Relaxed structures from a DFT study of interstitial Cu in MgF2 (P42/mnm)

They can include metastable forms and reference structures, such as a clean host or a free molecule. Learned potentials proposed many of the starting structures, and made any amorphous part.

A periodic cell (CuF52Mg26, charge +1), relaxed in r2SCAN:
79
Lattice="9.2388 0 -3.0447 0 4.6194 -9.1341 4.6194 9.2388 0" pbc="T T T"
Mg 6.944 7 -10.667
F 8.317 10.121 -10.667
F 10.178 12.944 -10.692
F 8.297 5.549 -10.626
F 10.157 8.371 -10.649
Mg 11.53 11.492 -10.65
F 10.669 6.01 -9.18
F 12.435 12.477 -9.151
Cu 2.307 4.623 -9.122
Mg 4.888 4.632 -9.137
Mg 9.235 4.632 -9.123
F 6.097 6.086 -9.134
F 1.233 6.185 -9.137
F 3.211 7.849 -9.137
F 7.851 7.881 -9.139
Mg 4.619 9.245 -9.135
Mg 9.247 9.252 -9.123
F 6.025 10.645 -9.136
F 10.629 10.652 -9.112
F 8.009 12.303 -9.132
F 3.764 5.577 -7.659
F 5.466 12.911 -7.652
F 5.572 3.722 -7.578
F 8.341 5.559 -7.62
Mg 11.543 6.926 -7.604
Mg 2.334 7.043 -7.566
Mg 6.97 6.983 -7.598
F 5.537 8.349 -7.613
F 10.15 8.32 -7.614
F 3.715 10.136 -7.602
F 8.327 10.121 -7.591
F 12.967 10.161 -7.611
Mg 6.908 11.446 -7.567
Mg 11.576 11.541 -7.603
F 3.185 3.244 -6.135
F 7.834 3.231 -6.086
Mg 4.623 4.632 -6.084
Mg 9.214 4.634 -6.1
F 6.023 6.039 -6.107
F 10.631 6.004 -6.111
F 3.23 7.86 -6.053
F 7.846 7.866 -6.071
Mg 4.63 9.231 -6.074
Mg 9.262 9.238 -6.082
F 6.011 10.626 -6.054
F 10.639 10.644 -6.097
Mg 2.31 2.317 -4.567
Mg 6.898 2.332 -4.58
F 0.895 3.7 -4.573
F 5.507 3.713 -4.572
F 10.147 3.748 -4.589
F 3.703 5.54 -4.585
F 8.324 5.552 -4.569
Mg 6.932 6.946 -4.579
Mg 11.505 6.89 -4.584
F 5.533 8.332 -4.551
F 10.134 8.313 -4.561
F 8.342 10.171 -4.565
F 12.905 10.153 -4.606
F 3.224 3.248 -3.08
F 7.846 3.221 -3.071
Mg 4.606 4.64 -3.062
Mg 9.227 4.621 -3.059
F 6.004 6.014 -3.084
Mg 4.613 9.241 -3.055
Mg 9.238 9.242 -3.059
F 1.43 1.389 -3.004
F 6.041 1.393 -3.032
F 10.625 5.99 -3.043
F 3.214 7.832 -3.029
F 12.376 7.788 -3.049
F 7.805 7.862 -3.003
Mg 13.581 9.239 -3.047
Mg 2.328 2.422 -1.57
Mg 6.904 6.832 -1.571
F 3.766 0.956 -1.482
F 5.523 3.738 -1.535
F 3.703 5.527 -1.522
F 5.473 8.299 -1.478

A periodic cell (CuF52Mg26, charge -1), relaxed in r2SCAN:
79
Lattice="9.2388 0 -3.0447 0 4.6194 -9.1341 4.6194 9.2388 0" pbc="T T T"
F 8.261 10.008 -10.76
F 8.307 5.512 -10.659
Mg 6.954 6.948 -10.671
F 10.23 12.997 -10.705
F 10.184 8.395 -10.604
Mg 11.583 11.565 -10.649
F 8.258 12.017 -9.269
F 6.082 6.009 -9.17
F 3.199 7.885 -9.153
Mg 4.69 4.607 -9.149
Mg 9.218 4.608 -9.141
F 10.595 6.06 -9.093
F 7.836 7.843 -9.123
Mg 4.626 9.241 -9.138
Mg 9.197 9.297 -9.144
F 6.045 10.601 -9.148
F 10.656 10.633 -9.133
F 12.354 12.512 -9.067
Cu 2.317 4.624 -8.414
F 5.539 3.732 -7.568
F 8.325 5.541 -7.622
Mg 6.9 6.912 -7.6
Mg 2.321 6.994 -7.596
Mg 11.528 6.956 -7.615
F 5.543 8.346 -7.607
F 10.136 8.36 -7.614
F 3.715 10.143 -7.612
F 8.287 10.079 -7.561
F 12.96 10.173 -7.611
Mg 6.935 11.502 -7.596
Mg 11.521 11.543 -7.597
F 4.096 5.941 -7.451
F 5.157 12.584 -7.487
F 7.842 3.218 -6.083
Mg 9.219 4.647 -6.115
Mg 4.624 4.653 -6.077
F 10.613 6.052 -6.114
F 7.843 7.824 -6.079
Mg 4.624 9.244 -6.086
Mg 9.229 9.22 -6.081
F 10.609 10.643 -6.09
F 3.264 3.18 -6.025
F 6.145 5.954 -6.014
F 3.171 7.93 -6.039
F 6.066 10.572 -6.039
F 10.231 3.822 -4.669
Mg 6.92 2.31 -4.582
F 0.9 3.702 -4.57
F 5.528 3.713 -4.557
F 3.703 5.551 -4.552
Mg 11.528 6.906 -4.579
F 5.524 8.302 -4.576
F 10.138 8.312 -4.578
F 8.335 10.134 -4.554
F 12.868 10.093 -4.633
Mg 2.311 2.302 -4.548
F 8.37 5.533 -4.548
Mg 6.965 6.925 -4.54
F 6.039 1.409 -3.065
F 3.225 3.225 -3.052
F 7.845 3.202 -3.087
Mg 9.298 4.548 -3.071
F 6.02 6.016 -3.05
F 3.195 7.837 -3.057
F 12.406 7.844 -3.096
Mg 4.61 9.221 -3.067
Mg 9.269 9.242 -3.054
Mg 13.794 9.242 -3.08
F 1.397 1.384 -3.042
Mg 4.621 4.624 -3.048
F 10.649 6.011 -3.028
F 7.857 7.846 -3.035
F 3.788 0.981 -1.589
F 5.472 8.259 -1.591
Mg 2.305 2.315 -1.523
F 5.529 3.706 -1.529
F 3.711 5.531 -1.53
Mg 6.959 6.904 -1.521
F 1.004 1.81 -0.138

A periodic cell (CuF52Mg26, atomic moments summing to 0.6 μB), relaxed in r2SCAN:
79
Lattice="9.2388 0 -3.0447 0 4.6194 -9.1341 4.6194 9.2388 0" pbc="T T T"
F 8.31 5.52 -10.654
Mg 6.952 6.962 -10.671
F 8.286 10.079 -10.708
Mg 11.562 11.531 -10.656
F 10.214 12.969 -10.712
F 10.158 8.392 -10.637
Mg 4.776 4.611 -9.168
F 6.089 6.033 -9.153
F 1.15 6.263 -9.22
F 8.103 12.202 -9.219
Mg 9.209 4.623 -9.122
F 10.628 6.04 -9.138
F 7.848 7.85 -9.133
F 3.207 7.87 -9.149
Mg 4.624 9.239 -9.14
Mg 9.221 9.267 -9.137
F 6.037 10.612 -9.145
F 10.631 10.647 -9.132
F 12.392 12.486 -9.106
Cu 2.322 4.622 -8.41
F 5.549 3.726 -7.586
F 8.334 5.546 -7.61
Mg 6.936 6.941 -7.601
Mg 11.541 6.932 -7.605
Mg 2.319 7.061 -7.581
F 5.532 8.334 -7.608
F 10.15 8.334 -7.617
F 3.72 10.139 -7.604
F 8.32 10.088 -7.582
F 12.958 10.162 -7.611
Mg 6.925 11.427 -7.579
Mg 11.543 11.539 -7.602
F 3.949 5.785 -7.529
F 5.293 12.708 -7.534
F 3.231 3.204 -6.082
F 7.835 3.223 -6.088
Mg 4.645 4.63 -6.07
Mg 9.224 4.629 -6.1
F 6.083 6 -6.06
F 10.623 6.025 -6.106
F 7.847 7.842 -6.079
Mg 4.628 9.235 -6.076
Mg 9.253 9.22 -6.081
F 10.618 10.645 -6.096
F 3.196 7.9 -6.041
F 6.049 10.581 -6.041
Mg 2.313 2.31 -4.556
Mg 6.912 2.315 -4.581
F 0.901 3.704 -4.572
F 5.528 3.713 -4.554
F 10.185 3.767 -4.618
F 3.705 5.533 -4.567
F 8.34 5.537 -4.563
Mg 6.948 6.934 -4.56
Mg 11.525 6.9 -4.579
F 5.527 8.312 -4.564
F 10.145 8.315 -4.569
F 12.88 10.117 -4.626
F 8.343 10.153 -4.565
F 3.231 3.224 -3.057
F 7.858 3.202 -3.077
Mg 9.253 4.6 -3.068
F 6.009 6.024 -3.058
F 12.414 7.814 -3.076
Mg 4.618 9.227 -3.059
Mg 9.249 9.245 -3.057
Mg 13.718 9.242 -3.084
F 1.407 1.39 -3.04
F 6.032 1.408 -3.05
Mg 4.616 4.629 -3.045
F 10.639 6.004 -3.038
F 3.216 7.825 -3.044
F 7.841 7.848 -3.038
F 3.753 0.935 -1.528
Mg 2.317 2.336 -1.543
F 5.533 3.715 -1.53
F 3.708 5.526 -1.525
Mg 6.931 6.9 -1.542
F 5.503 8.311 -1.53

A periodic cell (CuF52Mg26, charge +2, atomic moments summing to 1 μB), relaxed in r2SCAN:
79
Lattice="9.2388 0 -3.0447 0 4.6194 -9.1341 4.6194 9.2388 0" pbc="T T T"
F 10.148 8.381 -10.655
F 10.189 12.928 -10.724
F 8.27 5.56 -10.572
Mg 6.931 7.03 -10.65
F 8.31 10.099 -10.644
Mg 11.525 11.454 -10.647
Mg 4.987 4.595 -9.162
F 10.664 6.025 -9.177
F 12.438 12.474 -9.165
Cu 2.301 4.624 -9.144
Mg 9.238 4.64 -9.092
F 1.249 6.145 -9.122
F 6.045 6.134 -9.122
F 3.22 7.808 -9.119
F 7.859 7.878 -9.126
Mg 4.609 9.242 -9.127
Mg 9.257 9.238 -9.106
F 5.998 10.675 -9.134
F 10.603 10.673 -9.1
F 7.969 12.339 -9.142
F 3.575 5.424 -7.812
F 0.92 3.76 -7.707
F 5.566 3.729 -7.568
F 8.306 5.543 -7.608
Mg 6.969 6.995 -7.592
F 10.181 8.329 -7.605
F 5.554 8.378 -7.609
F 3.688 10.094 -7.589
F 8.32 10.113 -7.593
F 12.945 10.143 -7.609
Mg 11.579 11.536 -7.592
Mg 2.313 7.093 -7.531
Mg 6.886 11.393 -7.539
F 3.174 3.223 -6.146
F 7.838 3.212 -6.075
Mg 4.612 4.594 -6.066
Mg 9.192 4.637 -6.088
F 10.61 6.012 -6.105
F 5.943 6.063 -6.136
F 7.845 7.853 -6.06
Mg 4.63 9.22 -6.061
Mg 9.263 9.229 -6.077
F 10.622 10.65 -6.088
F 3.275 7.81 -6.039
F 5.968 10.645 -6.035
Mg 2.299 2.311 -4.56
Mg 6.88 2.328 -4.572
F 0.897 3.708 -4.557
F 5.513 3.722 -4.557
F 10.137 3.756 -4.572
F 3.674 5.507 -4.597
F 8.274 5.537 -4.56
Mg 6.902 6.944 -4.588
Mg 11.488 6.869 -4.575
F 10.148 8.32 -4.557
F 12.894 10.135 -4.593
F 8.32 10.154 -4.561
Mg 2.315 6.923 -4.531
F 5.545 8.36 -4.523
F 3.25 3.221 -3.088
F 7.852 3.194 -3.063
Mg 4.588 4.644 -3.061
Mg 9.201 4.626 -3.058
F 5.944 6.052 -3.082
Mg 9.221 9.224 -3.072
Mg 4.605 9.271 -3.053
F 1.426 1.401 -2.97
F 6.021 1.39 -3
F 10.595 5.99 -3.038
F 12.408 7.73 -3.042
F 3.274 7.803 -2.985
F 7.792 7.841 -2.983
Mg 13.47 9.268 -2.997
Mg 2.332 2.481 -1.583
Mg 6.905 6.763 -1.588
F 5.528 3.769 -1.532
F 3.662 5.484 -1.511
F 3.682 0.871 -1.413
F 5.639 8.434 -1.313

A periodic cell (CuF52Mg26, charge +3, atomic moments summing to 1.9 μB), relaxed in r2SCAN:
79
Lattice="9.2388 0 -3.0447 0 4.6194 -9.1341 4.6194 9.2388 0" pbc="T T T"
F 8.415 5.594 -10.68
Mg 6.964 6.9 -10.7
F 8.394 10.157 -10.696
F 10.129 12.872 -10.652
F 10.19 8.282 -10.623
Mg 11.573 11.564 -10.626
Mg 9.293 4.679 -9.212
F 6.078 5.916 -9.173
Mg 4.631 9.228 -9.154
Mg 9.243 9.203 -9.192
F 6.001 10.627 -9.203
F 7.816 12.465 -9.157
F 7.858 3.322 -9.108
Mg 4.617 4.573 -9.134
F 1.47 6.001 -9.131
F 10.717 6.037 -9.075
F 3.255 7.839 -9.119
F 7.855 7.788 -9.108
F 10.702 10.557 -9.102
F 8.271 10.154 -7.815
Mg 6.742 6.947 -7.715
Mg 6.844 11.552 -7.718
F 0.959 3.742 -7.608
F 5.554 3.651 -7.627
F 3.763 5.487 -7.563
Mg 2.367 6.903 -7.624
F 5.505 8.367 -7.607
F 3.76 10.227 -7.641
F 13.006 10.207 -7.616
Mg 11.606 11.556 -7.65
F 8.528 5.811 -7.381
F 10.084 8.135 -7.446
F 3.45 2.894 -6.095
F 7.838 3.24 -6.095
Mg 9.379 4.296 -6.088
Mg 4.712 4.551 -6.106
F 10.776 5.939 -6.107
F 6.102 6.011 -6.109
Cu 9.298 7.072 -6.11
F 3.256 7.899 -6.135
F 7.749 8.047 -6.109
Mg 4.612 9.321 -6.117
Mg 8.928 10.208 -6.091
F 6.121 10.611 -6.101
F 10.727 10.639 -6.102
F 8.536 5.815 -4.851
F 10.077 8.138 -4.769
F 0.936 3.734 -4.67
Mg 2.591 6.913 -4.653
F 5.566 3.619 -4.584
F 3.827 5.458 -4.595
F 5.478 8.355 -4.586
F 12.988 10.15 -4.566
Mg 2.256 2.312 -4.515
Mg 7.007 2.288 -4.543
F 10.191 3.711 -4.495
Mg 6.751 6.948 -4.513
Mg 11.822 6.941 -4.48
F 8.265 10.148 -4.364
F 6.073 1.303 -3.095
F 3.172 3.257 -3.051
F 7.866 3.292 -3.08
F 6.08 5.919 -3.055
F 10.712 6.043 -3.1
F 3.245 7.831 -3.056
F 7.849 7.79 -3.115
F 1.337 1.496 -3.005
Mg 4.694 4.512 -3.041
Mg 9.358 4.604 -2.975
F 12.486 7.918 -2.991
Mg 9.246 9.188 -2.977
Mg 4.633 9.276 -3.04
F 3.785 5.486 -1.572
F 5.539 8.302 -1.568
F 3.743 0.892 -1.512
Mg 2.385 2.286 -1.488
F 5.544 3.619 -1.509
Mg 6.958 6.906 -1.544
Mg 0.072 0.025 -0.023

A periodic cell (CuF52Mg26, charge +3, atomic moments summing to 1.9 μB), relaxed in r2SCAN:
79
Lattice="9.2388 0 -3.0447 0 4.6194 -9.1341 4.6194 9.2388 0" pbc="T T T"
Mg 6.943 6.932 -10.658
F 10.163 8.257 -10.662
F 10.058 12.975 -10.669
F 8.462 10.126 -10.65
Mg 11.311 11.555 -10.58
F 8.333 5.538 -10.536
F 6.153 10.503 -9.157
Cu 4.636 11.547 -9.154
F 12.442 12.426 -9.22
Mg 4.615 4.686 -9.13
F 1.468 6.015 -9.138
F 5.974 6.124 -9.125
F 3.18 7.842 -9.134
F 7.789 7.879 -9.133
Mg 4.769 8.793 -9.138
Mg 9.306 9.133 -9.117
F 10.689 10.541 -9.106
F 7.812 12.476 -9.137
Mg 9.204 4.602 -9.042
F 3.886 10.356 -7.881
F 5.389 12.74 -7.881
F 5.507 3.691 -7.658
F 12.986 10.18 -7.659
F 8.335 5.522 -7.588
F 3.739 5.556 -7.605
Mg 2.339 6.911 -7.584
Mg 6.991 6.915 -7.572
F 10.157 8.243 -7.581
F 8.411 10.124 -7.646
Mg 11.551 11.546 -7.605
F 5.562 8.312 -7.516
Mg 7.197 11.56 -7.52
F 6.056 10.682 -6.162
F 7.81 3.234 -6.102
Mg 9.213 4.584 -6.073
Mg 4.676 4.655 -6.104
F 1.44 5.916 -6.123
F 10.68 5.915 -6.148
F 6.078 6.008 -6.079
F 3.222 7.916 -6.122
F 7.851 7.867 -6.073
Mg 9.252 9.242 -6.093
F 10.655 10.614 -6.109
F 3.204 3.328 -6.04
Mg 4.711 9.229 -6.02
Mg 11.301 6.922 -4.668
F 12.949 10.168 -4.665
Mg 6.897 2.327 -4.609
F 0.854 3.639 -4.563
F 5.55 3.719 -4.588
F 10.153 3.682 -4.577
F 3.794 5.604 -4.573
Mg 2.343 6.907 -4.603
Mg 6.962 6.929 -4.576
F 8.352 10.241 -4.603
Mg 2.308 2.338 -4.536
F 8.386 5.549 -4.523
F 5.526 8.293 -4.519
F 10.094 8.36 -4.54
F 7.915 3.118 -3.055
Mg 4.681 4.646 -3.131
Mg 9.278 4.551 -3.052
F 7.828 7.938 -3.081
F 12.36 7.975 -3.052
Mg 4.566 9.244 -3.11
Mg 9.205 9.35 -3.067
Mg 9.115 0.45 -3.04
F 1.431 1.323 -3.018
F 6.103 1.361 -3.048
F 3.209 3.324 -3.014
F 6.076 6.049 -2.965
F 10.701 6.001 -3.05
F 3.209 7.798 -2.976
Mg 2.312 2.324 -1.555
F 5.552 3.7 -1.641
Mg 7.208 6.924 -1.609
F 3.728 0.979 -1.519
F 3.878 5.732 -1.294
F 5.39 8.123 -1.291

A periodic cell (CuF52Mg26, charge +1), relaxed in r2SCAN:
79
Lattice="9.2388 0 -3.0447 0 4.6194 -9.1341 4.6194 9.2388 0" pbc="T T T"
F 10.164 8.33 -10.681
F 10.178 12.95 -10.651
F 8.415 5.465 -10.65
Mg 7.201 6.919 -10.627
F 8.328 10.13 -10.64
Mg 11.584 11.546 -10.65
F 6.047 6.04 -9.197
F 3.225 7.812 -9.199
Mg 4.663 4.551 -9.101
Mg 9.301 4.576 -9.124
F 1.382 6 -9.093
F 10.658 6.013 -9.139
F 7.916 7.838 -9.092
Mg 4.624 9.283 -9.103
Mg 9.293 9.257 -9.131
F 6.023 10.654 -9.13
F 10.659 10.659 -9.138
F 7.881 12.425 -9.131
F 12.493 12.448 -9.134
Mg 4.655 13.79 -9.136
F 5.575 3.701 -7.595
F 3.746 5.523 -7.641
F 8.338 5.528 -7.645
Mg 2.332 6.919 -7.606
Mg 6.95 6.93 -7.605
Mg 11.549 6.944 -7.629
F 5.531 8.314 -7.638
F 10.189 8.354 -7.61
F 3.714 10.136 -7.6
F 8.36 10.15 -7.615
F 12.96 10.128 -7.611
Mg 6.965 11.529 -7.611
Mg 11.588 11.536 -7.611
F 5.572 12.908 -7.609
F 3.252 3.201 -6.08
F 7.854 3.229 -6.092
Mg 4.644 4.604 -6.099
Mg 9.226 4.651 -6.111
F 6.039 6.006 -6.102
F 10.666 6.002 -6.108
F 3.235 7.84 -6.108
F 7.851 7.859 -6.094
Mg 4.638 9.226 -6.087
Mg 9.258 9.255 -6.104
F 6.054 10.607 -6.097
F 10.663 10.646 -6.076
Mg 2.316 2.286 -4.588
Mg 6.972 2.315 -4.584
F 10.096 3.753 -4.565
F 8.325 5.546 -4.579
F 3.716 5.556 -4.628
Mg 6.938 6.937 -4.591
Mg 11.566 6.904 -4.585
F 5.551 8.327 -4.576
F 10.187 8.298 -4.63
F 12.998 10.146 -4.563
F 0.929 3.692 -4.549
F 5.517 3.693 -4.505
F 8.39 10.154 -4.505
F 1.391 1.394 -3.072
F 7.884 3.213 -3.061
Mg 4.604 4.775 -3.102
F 6.026 6.066 -3.058
F 7.88 7.774 -3.058
F 12.474 7.814 -3.06
Mg 9.301 9.071 -3.1
Mg 4.625 9.21 -3.055
F 6.141 1.308 -3.024
F 3.15 3.295 -3.035
Mg 9.234 4.673 -3.043
F 10.642 6.046 -3.044
F 3.263 7.793 -3.049
Cu 4.637 2.301 -1.903
F 3.568 0.741 -1.538
Mg 2.075 2.296 -1.505
F 5.707 3.859 -1.54
F 3.727 5.51 -1.513
Mg 6.952 6.921 -1.516
F 5.573 8.329 -1.538

A periodic cell (CuF52Mg26, charge +1), relaxed in r2SCAN:
79
Lattice="9.2388 0 -3.0447 0 4.6194 -9.1341 4.6194 9.2388 0" pbc="T T T"
Mg 6.948 6.98 -10.668
F 10.141 8.391 -10.656
F 8.304 10.137 -10.666
Mg 11.546 11.498 -10.661
F 10.19 12.936 -10.715
F 8.317 5.532 -10.646
Mg 4.849 4.606 -9.18
Mg 9.207 4.63 -9.112
F 1.26 6.149 -9.136
F 6.092 6.053 -9.142
F 3.216 7.845 -9.15
F 7.857 7.86 -9.14
Mg 4.623 9.238 -9.143
Mg 9.24 9.252 -9.131
F 6.024 10.636 -9.146
F 10.627 10.65 -9.123
F 7.983 12.322 -9.135
F 12.426 12.471 -9.142
Cu 2.32 4.617 -8.433
F 5.549 3.72 -7.598
F 8.346 5.553 -7.61
F 3.834 5.664 -7.618
Mg 6.963 6.965 -7.601
Mg 2.329 7.122 -7.571
F 5.543 8.348 -7.611
F 10.162 8.306 -7.627
F 3.716 10.121 -7.602
F 8.34 10.088 -7.588
F 12.963 10.153 -7.606
Mg 6.914 11.357 -7.569
Mg 11.566 11.533 -7.605
F 5.407 12.826 -7.615
F 3.181 3.247 -6.168
F 1.442 5.997 -6.169
F 7.827 3.231 -6.092
Mg 4.657 4.621 -6.072
Mg 9.227 4.617 -6.091
F 6.037 6.028 -6.097
F 10.634 6.003 -6.106
F 7.852 7.851 -6.075
Mg 4.632 9.229 -6.065
Mg 9.277 9.211 -6.079
F 10.627 10.644 -6.101
F 3.228 7.867 -6.039
F 6.021 10.608 -6.037
Mg 2.319 2.325 -4.563
Mg 6.9 2.322 -4.581
F 0.907 3.711 -4.581
F 5.513 3.706 -4.56
F 10.152 3.723 -4.579
F 3.701 5.515 -4.587
F 8.323 5.538 -4.574
Mg 2.313 6.91 -4.556
Mg 6.938 6.937 -4.572
Mg 11.519 6.891 -4.579
F 5.536 8.32 -4.554
F 10.151 8.318 -4.557
F 12.897 10.148 -4.623
F 8.347 10.172 -4.578
F 3.235 3.218 -3.054
F 7.85 3.209 -3.07
Mg 9.216 4.63 -3.063
F 5.999 6.034 -3.059
F 12.416 7.79 -3.059
Mg 4.63 9.23 -3.052
Mg 9.228 9.247 -3.059
Mg 13.639 9.254 -3.087
F 1.42 1.392 -3.033
F 6.026 1.399 -3.03
Mg 4.612 4.633 -3.046
F 10.631 5.991 -3.047
F 3.236 7.816 -3.029
F 7.825 7.855 -3.031
Mg 2.316 2.346 -1.551
Mg 6.914 6.902 -1.554
F 5.531 3.723 -1.529
F 3.704 5.52 -1.52
F 3.704 0.878 -1.449
F 5.547 8.374 -1.445

A periodic cell (CuF52Mg26, atomic moments summing to 0.6 μB), relaxed in r2SCAN:
79
Lattice="9.2388 0 -3.0447 0 4.6194 -9.1341 4.6194 9.2388 0" pbc="T T T"
F 8.274 5.51 -10.655
Mg 6.92 6.955 -10.675
F 8.257 10.063 -10.714
Mg 11.525 11.515 -10.659
F 10.19 12.964 -10.714
F 10.13 8.379 -10.634
Mg 4.775 4.597 -9.16
F 6.063 6.028 -9.152
F 8.101 12.186 -9.241
Mg 9.173 4.6 -9.125
F 10.594 6.017 -9.144
F 7.817 7.843 -9.136
F 3.178 7.851 -9.147
Mg 4.591 9.229 -9.142
Mg 9.186 9.261 -9.139
F 6.008 10.605 -9.147
F 10.597 10.636 -9.132
F 12.345 12.475 -9.102
Cu 2.278 4.597 -8.582
F 5.522 3.71 -7.576
F 8.3 5.535 -7.615
F 3.896 5.724 -7.56
Mg 6.911 6.937 -7.603
Mg 11.505 6.923 -7.616
Mg 2.273 7.017 -7.589
F 5.503 8.323 -7.616
F 10.112 8.323 -7.621
F 3.683 10.126 -7.607
F 8.28 10.095 -7.585
F 12.921 10.145 -7.62
Mg 6.877 11.447 -7.577
Mg 11.511 11.522 -7.6
F 5.233 12.679 -7.514
F 3.189 3.204 -6.087
F 7.808 3.205 -6.088
Mg 4.606 4.622 -6.073
Mg 9.188 4.621 -6.105
F 6.036 5.999 -6.071
F 10.589 6.015 -6.116
F 7.814 7.835 -6.081
F 3.17 7.869 -6.06
Mg 4.593 9.217 -6.084
Mg 9.214 9.216 -6.087
F 10.59 10.629 -6.095
F 6.016 10.565 -6.043
Mg 2.278 2.298 -4.563
Mg 6.882 2.303 -4.582
F 0.863 3.69 -4.571
F 5.494 3.698 -4.563
F 10.156 3.772 -4.628
F 3.671 5.526 -4.57
F 8.304 5.526 -4.569
Mg 6.912 6.922 -4.566
Mg 11.487 6.889 -4.585
F 5.492 8.3 -4.567
F 10.109 8.307 -4.576
F 8.311 10.147 -4.565
F 12.849 10.102 -4.621
F 6.002 1.397 -3.052
F 3.196 3.219 -3.068
F 7.824 3.194 -3.08
Mg 4.587 4.617 -3.053
Mg 9.221 4.585 -3.071
F 5.983 6.003 -3.068
F 3.171 7.819 -3.053
F 12.373 7.796 -3.08
Mg 4.577 9.217 -3.066
Mg 9.217 9.235 -3.059
Mg 13.671 9.214 -3.076
F 1.374 1.379 -3.039
F 10.599 5.992 -3.044
F 7.807 7.839 -3.043
Mg 2.285 2.344 -1.554
Mg 6.902 6.876 -1.552
F 5.448 8.269 -1.557
F 3.732 0.933 -1.526
F 5.499 3.705 -1.533
F 3.672 5.512 -1.531
F 1.109 1.673 -0.095

A periodic cell (CuF52Mg26, atomic moments summing to 0.6 μB), relaxed in r2SCAN:
79
Lattice="9.2388 0 -3.0447 0 4.6194 -9.1341 4.6194 9.2388 0" pbc="T T T"
Mg 6.938 6.978 -10.667
F 8.296 10.087 -10.704
Mg 11.538 11.515 -10.65
F 10.202 12.969 -10.691
F 8.276 5.525 -10.627
F 10.178 8.406 -10.613
F 10.644 6.011 -9.162
Cu 2.307 4.624 -9.107
Mg 4.822 4.629 -9.13
Mg 9.218 4.621 -9.125
F 6.097 6.061 -9.128
F 1.085 6.343 -9.146
F 3.204 7.871 -9.139
F 7.846 7.87 -9.136
Mg 4.618 9.246 -9.136
Mg 9.218 9.281 -9.124
F 6.032 10.621 -9.133
F 10.631 10.653 -9.112
F 8.153 12.148 -9.132
F 12.413 12.475 -9.122
F 5.588 3.743 -7.561
F 8.335 5.553 -7.615
F 3.855 5.671 -7.574
Mg 11.531 6.934 -7.624
Mg 2.308 7.002 -7.597
Mg 6.954 6.967 -7.595
F 5.534 8.342 -7.611
F 10.139 8.331 -7.621
F 3.715 10.146 -7.606
F 8.296 10.091 -7.561
F 12.958 10.16 -7.618
Mg 6.922 11.495 -7.589
Mg 11.56 11.544 -7.599
F 5.371 12.82 -7.576
F 3.205 3.243 -6.106
F 7.847 3.223 -6.085
Mg 4.631 4.643 -6.073
Mg 9.22 4.641 -6.103
F 6.057 6.027 -6.074
F 10.623 6.025 -6.117
F 7.853 7.846 -6.067
F 3.209 7.87 -6.07
Mg 4.625 9.236 -6.084
Mg 9.255 9.231 -6.08
F 6.029 10.616 -6.062
F 10.627 10.649 -6.097
Mg 2.309 2.317 -4.568
Mg 6.914 2.329 -4.582
F 0.893 3.705 -4.571
F 5.517 3.714 -4.564
F 10.18 3.782 -4.621
F 3.706 5.549 -4.569
F 8.336 5.541 -4.562
Mg 6.944 6.939 -4.558
Mg 11.52 6.904 -4.588
F 5.529 8.323 -4.569
F 10.139 8.318 -4.567
F 12.885 10.13 -4.621
F 8.343 10.167 -4.567
F 6.059 1.399 -3.059
F 7.844 3.22 -3.07
F 3.209 3.254 -3.074
Mg 4.611 4.637 -3.053
Mg 9.256 4.593 -3.059
F 6.025 6.005 -3.067
F 3.18 7.845 -3.063
F 12.38 7.811 -3.057
Mg 4.604 9.23 -3.065
Mg 13.652 9.244 -3.055
Mg 9.256 9.251 -3.057
F 1.41 1.39 -3.031
F 10.629 6.003 -3.046
F 7.831 7.861 -3.021
F 3.854 1.042 -1.558
F 5.39 8.211 -1.562
Mg 2.314 2.373 -1.548
F 5.521 3.726 -1.532
F 3.703 5.531 -1.526
Mg 6.928 6.875 -1.54

A periodic cell (CuF52Mg26, charge -1), relaxed in r2SCAN:
79
Lattice="9.2388 0 -3.0447 0 4.6194 -9.1341 4.6194 9.2388 0" pbc="T T T"
F 9.91 7.982 -10.759
F 8.309 10.127 -10.679
Mg 11.617 11.573 -10.696
F 10.186 12.945 -10.656
F 8.332 5.518 -10.626
Mg 6.951 6.927 -10.629
Cu 11.432 9.378 -9.69
F 6.157 10.571 -9.178
Mg 4.684 4.513 -9.063
Mg 0.012 4.617 -9.104
Mg 9.21 4.606 -9.078
F 1.462 5.928 -9.144
F 6.024 6.013 -9.11
F 10.643 5.966 -9.082
F 3.245 7.833 -9.088
F 7.779 7.847 -9.078
Mg 4.684 9.235 -9.115
F 7.734 12.536 -9.092
F 12.397 12.497 -9.096
Mg 9.065 9.355 -9.007
F 9.84 11.153 -8.639
F 4.132 10.475 -7.747
F 0.881 3.708 -7.561
F 3.702 5.472 -7.6
F 8.321 5.532 -7.559
Mg 2.306 6.836 -7.593
Mg 11.511 6.907 -7.562
Mg 6.882 11.537 -7.567
Mg 11.463 11.517 -7.609
Mg 6.901 6.912 -7.55
F 5.526 8.331 -7.55
F 10.048 8.264 -7.51
F 13.033 10.236 -7.457
F 5.686 3.934 -7.441
F 8.061 9.981 -7.407
F 3.235 3.221 -6.061
F 7.833 3.202 -6.049
Mg 9.215 4.597 -6.039
Mg 4.598 4.668 -6.018
F 10.624 5.998 -6.042
F 5.972 6.079 -5.99
F 3.416 7.569 -5.99
F 7.841 7.782 -6.003
Mg 9.197 9.221 -6.012
Mg 4.655 9.311 -6.027
F 10.605 10.618 -6.022
F 6.024 10.695 -5.965
Mg 6.916 2.309 -4.551
Mg 11.557 6.937 -4.57
F 8.348 0.931 -4.517
Mg 2.333 2.337 -4.5
F 0.914 3.718 -4.511
F 5.513 3.713 -4.522
F 10.161 3.677 -4.54
F 3.658 5.47 -4.465
F 8.309 5.502 -4.525
Mg 6.929 6.93 -4.505
F 10.145 8.332 -4.527
F 5.568 8.374 -4.5
F 8.33 10.156 -4.488
F 7.774 3.24 -3.053
F 10.619 6.041 -3.123
F 12.437 7.905 -3.084
F 1.452 1.39 -2.973
F 6.031 1.394 -3.014
F 3.245 3.214 -2.979
Mg 4.638 4.614 -2.993
Mg 9.255 4.589 -3.01
F 6.01 6.033 -3.007
F 7.856 7.848 -3.004
F 3.215 7.85 -3.032
Mg 9.26 9.244 -2.994
Mg 4.64 9.252 -2.982
F 3.76 0.895 -1.462
Mg 2.355 2.29 -1.469
F 5.533 3.684 -1.499
F 3.734 5.537 -1.491
Mg 6.958 6.947 -1.501
F 5.512 8.297 -1.493
